Relaxed structures from a DFT study of Ba on Si's site in Si2ON2 (Cmc21)

They can include metastable forms and reference structures, such as a clean host or a free molecule. Learned potentials proposed many of the starting structures, and made any amorphous part.

A periodic cell (BaN32O16Si31, charge -1, atomic moments summing to 0.8 μB), relaxed in r2SCAN:
80
Lattice="8.8846 -5.5009 0 -8.8846 -5.5009 0 0 -5.5009 -9.712" pbc="T T T"
Si -3.122 -12.864 -9.701
Si -1.56 -10.231 -9.677
O -4.65 -12.377 -9.615
Si 6.855 -10.077 -9.529
O 0.028 -9.992 -9.425
N 2.019 -11.773 -9.019
N 2.558 -9.027 -9.019
N -5.949 -8.897 -8.988
N 1.632 -6.383 -9.039
N -2.048 -11.726 -8.937
N 6.899 -11.663 -8.891
N -2.462 -8.947 -8.93
N 5.714 -8.937 -8.93
O -0.841 -14.744 -8.801
Si 1.61 -11.922 -7.35
Si -5.877 -9.137 -7.369
Si 1.509 -6.334 -7.4
Si -1.548 -11.879 -7.293
Si 2.793 -9.101 -7.319
Si -2.814 -9.11 -7.24
Si 5.827 -9.056 -7.195
Si -1.602 -6.293 -7.229
O 0.021 -12.254 -7.142
O -4.341 -9.488 -6.873
O -0.048 -6.546 -6.896
O 4.306 -9.395 -6.772
N 2.561 -13.132 -6.588
N -6.878 -10.353 -6.625
N 1.876 -10.377 -6.61
N 2.429 -7.583 -6.599
N -2.504 -13.068 -6.506
N -1.831 -10.341 -6.517
N 6.784 -10.318 -6.49
N -2.476 -7.588 -6.499
Si 2.902 -7.454 -4.963
Si 1.601 -4.754 -4.965
Si 1.63 -10.232 -4.918
Si -5.991 -7.531 -4.934
Si -1.564 -4.679 -4.874
Si -1.494 -10.16 -4.838
Si -2.855 -7.436 -4.836
Si 6.059 -7.387 -4.825
O 0.026 -4.425 -4.713
O 0.078 -9.841 -4.561
O -4.436 -7.179 -4.586
O 4.471 -7.085 -4.646
N 1.915 -11.808 -4.255
N -6.377 -9.03 -4.169
N 2.636 -8.993 -4.234
N 1.945 -6.26 -4.163
N -2.42 -8.925 -4.059
N 6.543 -8.873 -4.089
N -1.971 -6.168 -4.072
N -1.912 -11.641 -4.04
Si 3.109 -9.093 -2.581
Si -7.171 -6.389 -2.561
Si 1.58 -6.439 -2.49
Si 2.826 -3.681 -2.489
Si -2.909 -9.072 -2.413
Si -1.577 -6.375 -2.408
Si 7.399 -6.234 -2.368
Si -2.631 -3.527 -2.422
O -4.469 -9.458 -2.255
O 0.123 -11.773 -2.197
O 4.673 -9.145 -2.235
O -0.006 -6.808 -2.221
N 2.496 -10.529 -2.002
N -6.506 -7.721 -1.742
N 2.515 -7.678 -1.739
N -1.858 -4.851 -1.654
N 1.921 -4.931 -1.726
N -2.572 -7.564 -1.634
N 6.729 -7.597 -1.608
N -2.018 -10.284 -1.549
Ba 0.839 -9.65 -0.533
Si 3.061 -7.456 -0.057
O 4.595 -6.912 -0.083
Si 1.614 -4.766 -0.032
Si -2.762 -1.938 -0.009
Si 2.686 -1.925 -0.046

A periodic cell (BaN32O16Si31, charge -1, atomic moments summing to 0.8 μB), relaxed in r2SCAN:
80
Lattice="8.8846 -5.5009 0 -8.8846 -5.5009 0 0 -5.5009 -9.712" pbc="T T T"
Si -3.107 -12.874 -9.674
Si -1.55 -10.235 -9.655
Si -2.768 -7.456 -9.702
O -4.635 -12.373 -9.585
Si 6.887 -10.103 -9.476
O 0.035 -9.983 -9.405
N 2.029 -11.756 -9.011
N 2.559 -9.004 -9.012
N -5.985 -8.89 -8.984
N 1.633 -6.343 -9.047
N -2.028 -11.733 -8.917
N 6.866 -11.693 -8.854
N -2.464 -8.962 -8.911
N 5.761 -8.937 -8.911
O -0.757 -14.902 -8.701
Si -5.887 -9.126 -7.365
Si 1.5 -6.308 -7.402
Si -1.535 -11.881 -7.27
Si 1.623 -11.906 -7.34
Si 2.798 -9.077 -7.313
Si -2.813 -9.117 -7.22
Si 5.839 -9.054 -7.178
Si -1.605 -6.303 -7.206
O 0.037 -12.243 -7.125
O -4.348 -9.486 -6.878
O -0.049 -6.55 -6.888
O 4.31 -9.369 -6.766
N 2.579 -13.113 -6.58
N 1.888 -10.36 -6.603
N -6.883 -10.338 -6.614
N 2.433 -7.558 -6.598
N -2.481 -13.072 -6.482
N -1.833 -10.347 -6.49
N 6.769 -10.332 -6.46
N -2.466 -7.604 -6.466
Si 2.91 -7.434 -4.962
Si 1.602 -4.74 -4.956
Si 1.641 -10.219 -4.911
Si -5.979 -7.521 -4.923
Si -1.563 -4.682 -4.852
Si -1.485 -10.162 -4.812
Si -2.844 -7.443 -4.806
Si 6.07 -7.385 -4.804
O 0.026 -4.422 -4.697
O -4.425 -7.18 -4.562
O 4.481 -7.073 -4.64
O 0.089 -9.835 -4.545
N 1.935 -11.791 -4.242
N -6.374 -9.017 -4.157
N 2.649 -8.977 -4.231
N 1.954 -6.244 -4.154
N 6.544 -8.875 -4.068
N -1.902 -11.644 -4.011
N -2.407 -8.93 -4.026
N -1.96 -6.172 -4.048
Si 3.129 -9.072 -2.579
Si -7.156 -6.378 -2.548
Si 1.591 -6.418 -2.484
Si 2.84 -3.668 -2.479
Si -2.896 -9.08 -2.379
Si -1.565 -6.379 -2.385
Si -2.616 -3.53 -2.4
Si 7.412 -6.236 -2.338
O 0.139 -11.76 -2.182
O -4.46 -9.462 -2.236
O 4.686 -9.148 -2.208
O 0.01 -6.813 -2.203
N 2.509 -10.51 -1.995
N -6.476 -7.7 -1.732
N 2.531 -7.657 -1.738
N 1.92 -4.91 -1.716
N -2.555 -7.569 -1.608
N 6.745 -7.603 -1.584
N -1.844 -4.855 -1.633
N -2 -10.287 -1.509
Ba 0.803 -9.571 -0.589
O 4.593 -6.929 -0.082
Si 3.057 -7.45 -0.049
Si 1.62 -4.748 -0.02
Si 2.694 -1.899 -0.03

A periodic cell (BaN32O16Si31, charge +1, atomic moments summing to 2.1 μB), relaxed in r2SCAN:
80
Lattice="8.8846 -5.5009 0 -8.8846 -5.5009 0 0 -5.5009 -9.712" pbc="T T T"
Si -2.96 -12.916 -9.666
O 4.538 -12.634 -9.659
Si -2.803 -7.58 -9.687
Si -1.527 -10.269 -9.648
O -4.506 -12.455 -9.546
Si 6.946 -10.304 -9.478
O 0.038 -9.923 -9.407
N 2.503 -14.341 -8.967
N 2.006 -11.713 -8.999
N 2.538 -8.941 -8.989
N 1.731 -6.337 -9.013
N -1.92 -11.784 -8.903
N -2.479 -9.057 -8.897
N 6.058 -8.965 -8.876
O -0.533 -15.356 -8.79
N -2.098 -6.327 -8.811
Si 1.619 -11.85 -7.308
Si -5.985 -9.105 -7.325
Si 2.825 -9.052 -7.285
Si 1.506 -6.309 -7.307
Si -1.522 -11.904 -7.228
Si -2.851 -9.176 -7.217
Si -1.617 -6.397 -7.181
O 0.055 -12.227 -7.068
Si 5.925 -9.104 -7.144
O -4.43 -9.509 -7.044
O -0.039 -6.687 -6.968
O 4.362 -9.385 -6.874
N 2.574 -13.075 -6.571
N -6.954 -10.312 -6.588
N 1.895 -10.313 -6.573
N 2.488 -7.531 -6.563
N -2.443 -13.12 -6.455
N -1.897 -10.396 -6.457
N 6.819 -10.399 -6.45
N -2.487 -7.68 -6.44
Si 1.628 -10.183 -4.876
Si -5.992 -7.456 -4.89
Si 2.942 -7.412 -4.919
Si 1.589 -4.692 -4.915
Si -1.504 -10.205 -4.791
Si -2.859 -7.492 -4.785
Si 6.089 -7.433 -4.782
Si -1.564 -4.726 -4.83
O 4.511 -7.089 -4.608
O 0.015 -4.433 -4.64
O 0.063 -9.814 -4.528
O -4.427 -7.17 -4.547
N 1.938 -11.729 -4.178
N 2.626 -8.942 -4.18
N 2.006 -6.185 -4.157
N -6.384 -8.962 -4.148
N 6.502 -8.941 -4.054
N -1.947 -6.228 -4.051
N -1.872 -11.702 -4.001
N -2.441 -8.986 -4.002
Si 3.115 -9.071 -2.53
Si -7.171 -6.278 -2.464
Si 1.654 -6.309 -2.503
Si 2.845 -3.589 -2.476
Si -2.906 -9.134 -2.361
Si -1.548 -6.376 -2.404
Si -2.654 -3.593 -2.388
Si 7.398 -6.318 -2.329
O -4.476 -9.403 -2.17
O 0.062 -6.69 -2.244
O 0.114 -11.777 -2.116
O 4.655 -9.239 -2.15
N 2.338 -10.366 -1.834
N 2.58 -7.563 -1.764
N -6.422 -7.613 -1.719
N 1.934 -4.824 -1.702
N 6.695 -7.663 -1.572
N -2.42 -7.646 -1.591
N -1.865 -4.899 -1.614
N -2.064 -10.388 -1.502
Ba 0.385 -9.035 -1.124
Si 2.974 -7.41 -0.072
Si 2.833 -1.914 -0.059
Si 1.605 -4.694 -0.02

A periodic cell (BaN32O16Si31, charge +3, net moment 1 μB), relaxed in HSE06:
80
Lattice="8.8846 -5.5009 0 -8.8846 -5.5009 0 0 -5.5009 -9.712" pbc="T T T"
Si -2.8 -13.007 -9.699
Si 1.485 -9.976 -9.662
O 4.375 -12.571 -9.628
Si 7.298 -10.431 -9.621
O -0.085 -9.768 -9.629
O -4.357 -12.634 -9.486
O -0.056 -15.905 -9.209
N -2.386 -14.498 -8.952
N -1.846 -11.76 -8.97
N 2.006 -11.497 -8.979
N 6.714 -11.822 -8.859
N -6.022 -10.208 -8.873
N -2.631 -9.04 -8.943
N 2.37 -8.708 -8.931
N -6.502 -11.343 -8.752
Si -1.5 -11.881 -7.271
Si 1.694 -11.795 -7.292
Si 6.061 -9.123 -7.285
Si 2.881 -8.984 -7.283
Si -1.632 -6.42 -7.256
O 0.114 -12.207 -7.199
Si -5.971 -9.262 -7.181
O 4.45 -9.328 -7.165
Si -2.856 -9.174 -7.24
Si 1.475 -6.281 -7.173
O -0.034 -6.784 -7.121
O -4.422 -9.567 -6.935
N 2.579 -13.136 -6.644
N 2.004 -10.283 -6.553
N -2.408 -13.128 -6.519
N -1.873 -10.386 -6.523
N 6.91 -10.401 -6.503
N -2.501 -7.679 -6.484
N 2.506 -7.488 -6.522
N 1.782 -4.771 -6.448
Si 1.611 -10.148 -4.879
Si -5.993 -7.444 -4.904
Si 2.906 -7.362 -4.864
Si 6.032 -7.445 -4.86
Si -1.52 -10.232 -4.839
Si -2.861 -7.517 -4.826
Si -1.643 -4.712 -4.835
Si 1.468 -4.604 -4.792
O 0.043 -9.861 -4.609
O -4.435 -7.193 -4.593
O 4.468 -7.036 -4.636
O -0.087 -4.342 -4.487
N 1.96 -11.694 -4.191
N -1.9 -11.741 -4.094
N -2.451 -9.009 -4.065
N 6.288 -8.982 -4.109
N -6.422 -8.912 -4.058
N 2.514 -8.877 -4.126
N -1.965 -6.242 -4.097
N 1.93 -6.126 -4.138
Si 2.882 -9.034 -2.462
Si -7.346 -6.334 -2.516
Si 1.539 -6.276 -2.534
Si -2.759 -9.168 -2.394
Si 7.344 -6.423 -2.425
Si -1.628 -6.333 -2.443
Si -2.925 -3.615 -2.437
Si 2.987 -3.513 -2.428
O -0.002 -6.49 -2.162
O 0.026 -1.298 -2.245
O -4.362 -9.36 -2.131
O 4.392 -9.385 -2.104
N 1.773 -10.218 -1.893
N 6.398 -7.645 -1.661
N -6.347 -7.497 -1.681
N 2.471 -7.48 -1.739
N -2.072 -4.887 -1.668
N -1.898 -10.432 -1.62
N -2.325 -7.672 -1.628
N 2.24 -4.921 -1.527
Si 3.068 -6.453 -0.524
Ba 0.352 -8.193 -0.072
Si -5.913 -7.334 -0.048
Si -1.664 -4.711 -0.021
Si -2.93 -2.033 -0.012

A periodic cell (BaN32O16Si31, charge +2), relaxed in HSE06:
80
Lattice="8.8846 -5.5009 0 -8.8846 -5.5009 0 0 -5.5009 -9.712" pbc="T T T"
Si -2.794 -13.008 -9.699
Si 1.479 -9.976 -9.673
O 4.352 -12.582 -9.639
Si 7.272 -10.442 -9.591
O -0.095 -9.757 -9.635
O -4.353 -12.639 -9.497
O -0.103 -15.95 -9.108
N -1.846 -11.759 -8.972
N 1.982 -11.509 -8.998
N -2.404 -14.501 -8.948
N -2.645 -9.047 -8.936
N 2.368 -8.707 -8.943
N 6.671 -11.833 -8.844
N -5.965 -10.224 -8.833
N -6.49 -11.341 -8.741
Si -1.492 -11.885 -7.278
Si 1.688 -11.796 -7.304
Si 6.05 -9.116 -7.28
Si 2.866 -8.977 -7.289
O 0.113 -12.209 -7.187
Si -5.973 -9.26 -7.172
O 4.44 -9.311 -7.162
Si -2.865 -9.182 -7.231
Si -1.642 -6.423 -7.25
Si 1.457 -6.27 -7.186
O -0.048 -6.795 -7.098
O -4.425 -9.565 -6.897
N 2.58 -13.131 -6.647
N 2 -10.284 -6.563
N -2.4 -13.128 -6.517
N -1.879 -10.395 -6.524
N 6.888 -10.404 -6.498
N -2.505 -7.685 -6.476
N 2.5 -7.473 -6.539
N 1.762 -4.76 -6.453
Si 1.627 -10.14 -4.868
Si -6.014 -7.435 -4.894
Si 2.92 -7.367 -4.877
Si 6.038 -7.429 -4.858
Si -1.505 -10.231 -4.841
Si -2.871 -7.526 -4.819
Si -1.656 -4.711 -4.833
Si 1.462 -4.606 -4.796
O 0.049 -9.835 -4.651
O 4.48 -6.994 -4.668
O -4.444 -7.214 -4.592
O -0.097 -4.355 -4.488
N 1.96 -11.687 -4.186
N 2.56 -8.873 -4.164
N 1.932 -6.126 -4.156
N -1.884 -11.736 -4.083
N -2.443 -9.014 -4.058
N 6.291 -8.97 -4.11
N -6.43 -8.916 -4.066
N -1.986 -6.239 -4.094
Si 1.541 -6.275 -2.552
Si 2.82 -9.101 -2.46
Si -7.332 -6.216 -2.467
Si -2.762 -9.176 -2.388
Si 7.375 -6.425 -2.412
Si -1.635 -6.329 -2.442
Si -2.947 -3.604 -2.44
Si 2.974 -3.497 -2.43
O -0.007 -6.471 -2.184
O 0.045 -1.298 -2.233
O -4.367 -9.363 -2.146
O 4.381 -9.344 -2.134
N 1.767 -10.199 -1.84
N 2.471 -7.475 -1.776
N 6.409 -7.644 -1.655
N -6.352 -7.494 -1.692
N -2.09 -4.885 -1.669
N -1.894 -10.432 -1.599
N -2.321 -7.677 -1.63
N 2.23 -4.917 -1.538
Si 3.044 -6.468 -0.545
Ba 0.415 -8.341 -0.229
Si -5.914 -7.32 -0.069
Si -1.671 -4.711 -0.024
Si -2.953 -2.043 -0.015

A periodic cell (BaN32O16Si31, charge +1, net moment 3 μB), relaxed in HSE06:
80
Lattice="8.8846 -5.5009 0 -8.8846 -5.5009 0 0 -5.5009 -9.712" pbc="T T T"
Si -2.887 -13.003 -9.706
Si -1.605 -10.259 -9.71
O 4.561 -12.429 -9.644
Si 7.199 -10.44 -9.615
O -4.433 -12.604 -9.465
O -0.029 -9.922 -9.496
O -0.132 -15.824 -9.093
N -2.479 -14.531 -8.954
N 2.654 -14.308 -8.982
N -1.896 -11.804 -8.96
N 2.021 -11.62 -8.986
N 2.445 -8.859 -8.975
N 1.839 -6.267 -8.966
N -2.582 -9.08 -8.942
N -1.998 -6.406 -8.87
Si -5.979 -9.031 -7.359
Si -1.528 -11.898 -7.267
Si 1.657 -11.783 -7.294
Si 6.018 -9.149 -7.26
Si 2.854 -9.006 -7.294
O 0.072 -12.205 -7.171
Si -2.895 -9.182 -7.243
Si -1.573 -6.444 -7.223
Si 1.527 -6.26 -7.249
O 4.424 -9.366 -7.091
O 0.005 -6.72 -6.96
O -4.452 -9.474 -6.946
N -6.976 -10.238 -6.579
N -2.414 -13.16 -6.515
N 2.57 -13.012 -6.537
N -1.927 -10.411 -6.512
N 6.889 -10.422 -6.515
N 1.935 -10.255 -6.547
N -2.474 -7.693 -6.479
N 2.525 -7.492 -6.546
Si 1.591 -10.126 -4.862
Si -5.982 -7.383 -4.869
Si 2.915 -7.366 -4.884
Si -1.573 -4.735 -4.862
Si 1.58 -4.606 -4.901
Si -1.546 -10.237 -4.838
Si -2.862 -7.512 -4.825
Si 6.056 -7.48 -4.849
O 0.01 -9.852 -4.606
O -4.41 -7.129 -4.557
O 4.495 -7.104 -4.638
O -0.008 -4.375 -4.633
N -1.897 -11.753 -4.084
N 1.972 -11.639 -4.129
N -2.481 -9.018 -4.058
N 6.375 -9.007 -4.103
N -6.4 -8.877 -4.114
N 2.504 -8.862 -4.119
N -1.927 -6.253 -4.109
N 2.021 -6.1 -4.141
Si -1.569 -6.369 -2.458
Si -7.311 -6.287 -2.455
Si 1.649 -6.224 -2.489
Si 2.894 -3.515 -2.46
Si -2.843 -9.176 -2.394
Si 2.889 -8.999 -2.44
Si 7.357 -6.427 -2.417
Si -2.871 -3.652 -2.436
O 0.051 -6.593 -2.26
O -4.433 -9.379 -2.152
O 4.431 -9.384 -2.159
O -8.843 -6.726 -2.206
N 1.777 -10.175 -1.869
N 6.486 -7.697 -1.66
N -6.32 -7.484 -1.714
N 2.523 -7.474 -1.686
N -2 -4.92 -1.661
N 1.941 -4.729 -1.696
N -1.945 -10.437 -1.608
N -2.378 -7.672 -1.635
Ba 0.27 -8.177 -0.197
Si 2.892 -1.901 -0.054
Si 3.035 -7.365 -0.003
Si 1.566 -4.629 -0.024
Si -2.856 -2.075 -0.013

A periodic cell (BaN32O16Si31, net moment 2 μB), relaxed in HSE06:
80
Lattice="8.8846 -5.5009 0 -8.8846 -5.5009 0 0 -5.5009 -9.712" pbc="T T T"
Si -2.9 -12.996 -9.703
Si -1.597 -10.254 -9.705
Si 7.181 -10.401 -9.566
O -4.425 -12.537 -9.501
O -0.018 -9.913 -9.496
O -0.259 -15.74 -8.974
N 2.694 -14.306 -8.98
N -1.893 -11.797 -8.958
N -6.942 -11.739 -9
N 2.009 -11.638 -8.985
N 6.264 -9.019 -8.958
N 2.488 -8.9 -8.979
N -2.577 -9.07 -8.944
N -2.075 -6.387 -8.86
Si -5.96 -9.032 -7.36
Si -1.532 -11.899 -7.267
Si 1.649 -11.796 -7.295
Si 5.985 -9.141 -7.26
Si 2.844 -9.014 -7.289
Si -1.55 -6.41 -7.255
Si 1.551 -6.249 -7.327
O 0.065 -12.212 -7.151
Si -2.87 -9.159 -7.241
O 4.403 -9.373 -7.007
O 0.025 -6.709 -7.004
O -4.427 -9.445 -6.927
N -6.94 -10.249 -6.589
N 2.508 -7.502 -6.551
N -2.428 -13.149 -6.511
N 2.566 -13.018 -6.533
N -1.916 -10.405 -6.511
N 6.87 -10.412 -6.511
N 1.92 -10.269 -6.547
N -2.432 -7.679 -6.477
Si 1.594 -10.146 -4.86
Si -5.979 -7.398 -4.867
Si 2.902 -7.38 -4.897
Si -1.572 -4.729 -4.871
Si 1.589 -4.626 -4.92
Si -1.545 -10.235 -4.833
Si -2.846 -7.505 -4.833
Si 6.05 -7.474 -4.844
O 0 -4.382 -4.657
O 0.015 -9.869 -4.594
O -4.402 -7.142 -4.572
O 4.485 -7.114 -4.636
N -1.909 -11.744 -4.073
N 1.98 -11.654 -4.121
N -2.467 -9.008 -4.055
N 6.391 -8.997 -4.099
N -6.395 -8.896 -4.12
N 2.504 -8.878 -4.123
N -1.932 -6.239 -4.102
N 2.014 -6.115 -4.144
Si -1.571 -6.368 -2.452
Si 1.639 -6.242 -2.493
Si 2.896 -3.534 -2.461
Si -2.836 -9.174 -2.387
Si 2.898 -9.009 -2.445
Si 7.359 -6.408 -2.398
Si -7.298 -6.31 -2.437
Si -2.855 -3.643 -2.434
O 0.043 -6.598 -2.269
O -4.428 -9.398 -2.175
O 4.446 -9.381 -2.171
O -8.841 -6.728 -2.215
N 1.81 -10.2 -1.869
N 6.496 -7.692 -1.658
N -6.317 -7.518 -1.707
N 2.512 -7.491 -1.696
N -1.991 -4.913 -1.657
N 1.944 -4.751 -1.698
N -1.941 -10.424 -1.593
N -2.39 -7.662 -1.638
Ba 0.245 -8.243 -0.185
Si 3.025 -7.368 -0.013
O 4.543 -6.917 -0.002
Si 1.58 -4.641 -0.022
Si -2.87 -2.06 -0.016
Si 2.907 -1.91 -0.033

A periodic cell (BaN32O16Si31, charge -1, net moment 1 μB), relaxed in HSE06:
80
Lattice="8.8846 -5.5009 0 -8.8846 -5.5009 0 0 -5.5009 -9.712" pbc="T T T"
Si -2.892 -12.987 -9.699
Si -1.591 -10.246 -9.701
O -4.424 -12.532 -9.532
Si 7.174 -10.404 -9.513
O -0.016 -9.882 -9.504
N 2.704 -14.291 -8.971
N -1.886 -11.79 -8.955
N 1.99 -11.639 -9.007
N 2.52 -8.9 -9.002
N 1.79 -6.431 -8.973
O -0.288 -15.75 -8.854
N -2.581 -9.068 -8.934
N 6.26 -9.011 -8.945
N -2.094 -6.395 -8.828
Si -5.97 -9.033 -7.368
Si -1.513 -11.894 -7.269
Si 1.654 -11.803 -7.31
Si 2.835 -8.999 -7.302
Si 1.504 -6.262 -7.313
Si -2.888 -9.165 -7.232
Si 5.978 -9.12 -7.246
Si -1.569 -6.406 -7.22
O 0.073 -12.201 -7.127
O 4.396 -9.337 -7.002
O -4.44 -9.462 -6.92
O -0.012 -6.686 -6.883
N -6.956 -10.255 -6.597
N 1.933 -10.271 -6.567
N 2.486 -7.497 -6.552
N -2.41 -13.139 -6.503
N 2.573 -13.024 -6.54
N -1.922 -10.404 -6.507
N 6.832 -10.406 -6.491
N -2.455 -7.684 -6.463
Si 1.621 -10.147 -4.863
Si -5.992 -7.401 -4.873
Si 2.915 -7.387 -4.905
Si -1.581 -4.723 -4.86
Si 1.586 -4.633 -4.926
Si -1.525 -10.23 -4.833
Si -2.852 -7.511 -4.816
Si 6.06 -7.454 -4.838
O 4.498 -7.077 -4.666
O -0.006 -4.389 -4.656
O 0.031 -9.855 -4.63
O -4.408 -7.163 -4.562
N 1.977 -11.668 -4.152
N 2.55 -8.88 -4.16
N 2.02 -6.118 -4.152
N -1.905 -11.727 -4.055
N 6.403 -8.976 -4.09
N -6.391 -8.909 -4.136
N -1.946 -6.233 -4.091
N -2.443 -9.007 -4.038
Si 2.851 -9.08 -2.451
Si 1.663 -6.242 -2.496
Si 2.9 -3.515 -2.474
Si -2.823 -9.176 -2.371
Si -1.565 -6.355 -2.442
Si 7.391 -6.405 -2.381
Si -7.28 -6.218 -2.441
Si -2.868 -3.627 -2.427
O 0.052 -6.562 -2.274
O -4.417 -9.394 -2.182
O 4.444 -9.365 -2.194
O -8.82 -6.738 -2.234
N 1.817 -10.203 -1.844
N -6.305 -7.501 -1.747
N 2.533 -7.496 -1.723
N -1.995 -4.901 -1.652
N 1.961 -4.744 -1.707
N -1.919 -10.418 -1.557
N -2.368 -7.662 -1.631
N 6.505 -7.681 -1.643
Ba 0.348 -8.44 -0.41
Si 2.893 -1.885 -0.078
Si 3.013 -7.373 -0.028
O 4.534 -6.903 -0.008
Si 1.582 -4.633 -0.033
Si -2.885 -2.058 -0.007

A periodic cell (BaN32O16Si31, charge -2), relaxed in HSE06:
80
Lattice="8.8846 -5.5009 0 -8.8846 -5.5009 0 0 -5.5009 -9.712" pbc="T T T"
Si -3.093 -12.905 -9.661
Si -2.79 -7.49 -9.699
O -4.612 -12.4 -9.579
Si -1.561 -10.25 -9.647
Si 6.938 -10.163 -9.412
O 0.024 -9.984 -9.423
N 1.63 -6.319 -9.056
N 2.034 -11.729 -9.021
N 2.55 -8.981 -9.018
N -6.077 -8.867 -8.996
N -2.02 -11.751 -8.908
N -2.483 -8.993 -8.901
N 5.826 -8.951 -8.901
N 6.784 -11.75 -8.807
O -0.67 -15.173 -8.627
Si -5.93 -9.108 -7.389
Si 1.481 -6.284 -7.429
Si -1.533 -11.89 -7.262
Si 1.634 -11.883 -7.348
Si 2.793 -9.048 -7.321
Si -2.837 -9.134 -7.21
Si 5.861 -9.07 -7.175
Si -1.609 -6.32 -7.188
O 0.045 -12.218 -7.139
O -4.382 -9.473 -6.911
O -0.054 -6.559 -6.875
O 4.314 -9.329 -6.797
N 2.569 -13.098 -6.579
N -6.898 -10.324 -6.616
N 1.894 -10.34 -6.605
N 2.422 -7.536 -6.603
N -2.448 -13.097 -6.466
N -1.869 -10.372 -6.473
N 6.719 -10.374 -6.419
N -2.451 -7.642 -6.439
Si 2.91 -7.429 -4.972
Si 1.6 -4.731 -4.963
Si 1.649 -10.212 -4.906
Si -6 -7.504 -4.92
Si -1.49 -10.179 -4.8
Si -2.851 -7.47 -4.789
Si 6.078 -7.399 -4.795
Si -1.571 -4.705 -4.839
O 4.491 -7.077 -4.667
O 0.018 -4.448 -4.697
O 0.081 -9.831 -4.574
O -4.431 -7.202 -4.566
N 1.921 -11.78 -4.247
N -6.389 -9.004 -4.157
N 2.645 -8.959 -4.238
N 1.971 -6.225 -4.16
N 6.561 -8.884 -4.056
N -1.901 -11.657 -3.992
N -2.409 -8.953 -3.999
N -1.97 -6.194 -4.031
Si 3.124 -9.098 -2.573
Si 1.612 -6.389 -2.494
Si -7.105 -6.294 -2.522
Si 2.832 -3.632 -2.476
Si -1.569 -6.392 -2.377
Si -2.611 -3.529 -2.39
Si -2.891 -9.114 -2.348
Si 7.442 -6.248 -2.316
O 0.158 -11.712 -2.19
O -4.466 -9.445 -2.232
O 4.695 -9.041 -2.235
O 0.02 -6.781 -2.21
N 2.522 -10.469 -1.961
N 2.54 -7.622 -1.764
N -6.477 -7.675 -1.732
N 1.915 -4.881 -1.72
N -2.52 -7.602 -1.588
N 6.797 -7.628 -1.556
N -1.88 -4.878 -1.621
N -2.005 -10.321 -1.474
Ba 0.696 -9.325 -0.75
Si 3.034 -7.451 -0.069
O 4.578 -6.972 -0.126
Si 1.619 -4.723 -0.024
Si 2.689 -1.86 -0.034

A periodic cell (BaN32O16Si31, charge +4), relaxed in HSE06:
80
Lattice="8.8846 -5.5009 0 -8.8846 -5.5009 0 0 -5.5009 -9.712" pbc="T T T"
Si -2.889 -12.962 -9.707
Si 3.137 -12.812 -9.697
Si -1.565 -10.27 -9.672
O 4.668 -12.303 -9.623
Ba 0.353 -13.847 -9.444
O -4.428 -12.595 -9.411
O -0.011 -9.909 -9.416
N -6.916 -11.697 -9.255
N -1.836 -6.311 -8.963
N 2.84 -14.234 -8.917
N -1.88 -11.819 -8.936
N 2.014 -11.66 -8.947
N -2.537 -9.049 -8.936
N 2.483 -8.961 -8.927
N 6.291 -9.006 -8.905
Si 1.647 -6.142 -7.364
Si -5.844 -8.902 -7.288
Si -1.495 -6.365 -7.278
Si -1.563 -11.9 -7.226
Si 1.626 -11.767 -7.227
Si -2.816 -9.125 -7.231
Si 2.822 -9.061 -7.241
Si 5.933 -9.149 -7.195
O 0.114 -6.56 -7.197
O 0.038 -12.267 -7.112
O 4.371 -9.457 -6.954
O -4.354 -9.358 -6.813
N 2.597 -7.415 -6.657
N -6.901 -10.156 -6.636
N -1.881 -10.385 -6.517
N 6.947 -10.369 -6.541
N -2.357 -7.617 -6.524
N 6.305 -7.614 -6.488
N 2.579 -12.93 -6.43
N 1.843 -10.238 -6.449
Si 2.748 -7.313 -4.971
Si -2.799 -7.43 -4.878
Si -1.502 -4.724 -4.874
Si 1.599 -4.531 -4.946
Si -1.588 -10.243 -4.841
Si 5.977 -7.544 -4.805
Si -5.923 -7.299 -4.762
Si 1.533 -10.144 -4.741
O 0.03 -4.256 -4.708
O -4.336 -7.037 -4.548
O -0.046 -9.975 -4.448
O 4.336 -7.393 -4.262
N 1.948 -6.053 -4.164
N -2.031 -11.763 -4.112
N -2.511 -8.972 -4.137
N 6.427 -9.033 -4.092
N -6.365 -8.848 -4.119
N 2.367 -8.776 -4.141
N -1.799 -6.248 -4.106
N 2.088 -11.538 -3.867
Si 3.424 -8.441 -2.864
Si -2.978 -9.067 -2.531
Si 7.315 -6.543 -2.51
Si 1.6 -6.276 -2.473
Si 2.853 -3.633 -2.482
Si -1.504 -6.436 -2.433
Si -2.777 -3.747 -2.427
O 4.479 -9.467 -2.273
Si -7.299 -6.425 -2.262
O 0.001 -12.18 -2.235
O 4.411 -4.019 -2.183
O 0.076 -6.791 -2.117
N -2.113 -10.471 -1.751
N -2.474 -7.675 -1.66
N 6.473 -7.743 -1.672
N -6.296 -7.646 -1.68
N 2.684 -7.431 -1.726
N 1.865 -4.781 -1.692
N -1.914 -4.97 -1.634
O -0.875 -9.956 -1.109
N -7.368 -5.487 -0.46
Si 2.985 -2.097 -0.054
Si 6.812 -4.866 -0.003
Si 1.553 -4.684 0
Si -2.784 -2.055 -0.003
